Computed properties of Ag2Cu3 (R-3m)

The starting structure is that of Cu (Fm-3m), with 2/5 of the Cu replaced by Ag in one ordered arrangement.

How was it computed?
The geometry is from r2SCAN (VASP, 500 eV cutoff) under symmetry constraints. Values from PBEsol (VASP) and the machine-learned potential SevenNet-l3i5 follow a separate relaxation.

Computing times, on virtual CPUs of a shared AMD EPYC server
Method | k-points | One run
r2SCAN (VASP) | 15×15×15 | 4.6 min on 8 CPUs
PBEsol (VASP) | 15×15×15 | 3.9 min on 2 CPUs
TPSS (VASP) | 15×15×15 | 6.1 min on 6 CPUs
SevenNet-l3i5 | n/a | under 1 s on 1 CPU
One run is the wall time to compute the 5-atom cell from scratch, at fixed geometry with those k-points, plus any analysis of its bands, orbitals and charges, which differs between methods.

The density of states is a broadened average over interpolated bands, and can be 20% or more from the value at the Fermi level itself.

Where are the atoms?
The crystal is trigonal (R-3m). Its primitive cell in JSON:
{"lattice_angstrom": [[0.0, 0.0, -2.7436], [-2.376, 0.0, -1.3718], [0.792, 10.7515, 1.3718]], "species": ["Cu", "Cu", "Cu", "Ag", "Ag"], "fractional": [[0.393, 0.393, 0.1789], [0.0, 0.0, 0.0], [0.607, 0.607, 0.8211], [0.7947, 0.7947, 0.3841], [0.2053, 0.2053, 0.6159]]}

What does the calculation predict?
Property | r2SCAN | PBEsol | SevenNet-l3i5
Formation energy (eV/atom) | 0.115 | 0.102 | 0.090
Volume per atom (Å³) | 14.02 | 13.67 | 14.45
Bulk modulus (GPa) | n/a | n/a | 115
Density of states at E_F (states/eV per atom) | 0.27 | 0.28 | n/a

It has no band gap in r2SCAN.

What is known of its stability?
At 0 K, SevenNet-l3i5 finds no imaginary vibration in a supercell of 80 atoms. In r2SCAN it is unstable against its elements.